Monoclinic Sr4PbSnS6 from first principles

This crystal was built from Ba5SnS6 (C2/m) by replacing 80% of the Ba by Sr in an ordered pattern, then replacing Ba by Pb.

r2SCAN: meta-GGA DFT (VASP), gave the structure
HSE06: hybrid DFT (VASP), at the r2SCAN geometry
PBEsol: plane-wave DFT (VASP), relaxed for itself

Computing times, on virtual CPUs of a shared Intel Xeon server
Method | k-points | One run
r2SCAN (VASP) | 5×5×4 | not given
PBEsol (VASP) | 5×5×4 | not given
GLLB-SC (GPAW) | 5×5×4 | 5.3 min on 2 CPUs
HSE06 (VASP) | 3×3×2 | not given
sX-LDA (VASP) | 3×3×2 | not given
One run is the wall time to compute the 12-atom cell from scratch, at fixed geometry with those k-points, plus any analysis of its bands, orbitals and charges, which differs between methods.

Spin-orbit coupling is left out of the properties listed below, though the crystal holds Pb. The formation energy's elemental references include the S8 molecule. Optical values are for the mean permittivity over polarisations, from direct transitions, broadened by 0.1 eV or more, and lack excitons, local fields and phonons. They have a k-mesh of their own (8×8×6), which can leave them a few per cent off. For HSE06 they come from the transitions of r2SCAN, all moved by the difference between the direct gaps, which can jump by a few tenths of an eV where that gap changes its k-point or its bands. The onset of absorption is not the band gap. In tests on known crystals, it was typically 23% too low in PBEsol and 8% too low in r2SCAN, but 9% too high with the hybrid HSE06. In tests on transparent crystals, the index at 589 nm was typically 11% too high in PBEsol and 6% too high in r2SCAN, and 3 or 4% off with the hybrid HSE06.

The crystal is monoclinic, C2/m (No. 12), with a = 7.347 Å, b = 12.769 Å, c = 7.347 Å, β = 109.3°. Its sites are S 4i (0.747, 0, 0.253), 8j (0.252, 0.1663, 0.252); Sn 2d (0, 1/2, 1/2); Pb 2a (0, 0, 0); Sr 4g (0, 0.3344, 0), 4h (0, 0.1654, 1/2).

At 0 K, the machine-learned potential PET-MAD-S 1.6 finds it unstable, with imaginary vibration at the zone centre (down to 87i cm⁻¹).

Property | r2SCAN | HSE06 | PBEsol
Band gap (eV) | 2.09 | 2.43 | 1.75
Formation energy (eV/atom) | −1.816 | n/a | −1.621
Volume per atom (Å³) | 27.10 | n/a | 26.16
Onset of strong absorption (10 per μm), in eV | 2.17 | 2.50 | 1.86
Reflectance at 589 nm (%) | 31.7 | 24.2 | 34.3
Refractive index at 589 nm | 3.57 | 2.94 | 2.83

In r2SCAN the gap is indirect; the valence edge is mainly S p and Sn s; the conduction edge is mainly Sn p and Pb p. In GPAW, PBEsol gives a reflectance at 589 nm of 30.5% (while in VASP it gives 34.3%) and a refractive index at 589 nm of 2.55 (while in VASP it gives 2.83). GLLB-SC in the program GPAW disagrees on the band gap, giving 3.05 eV.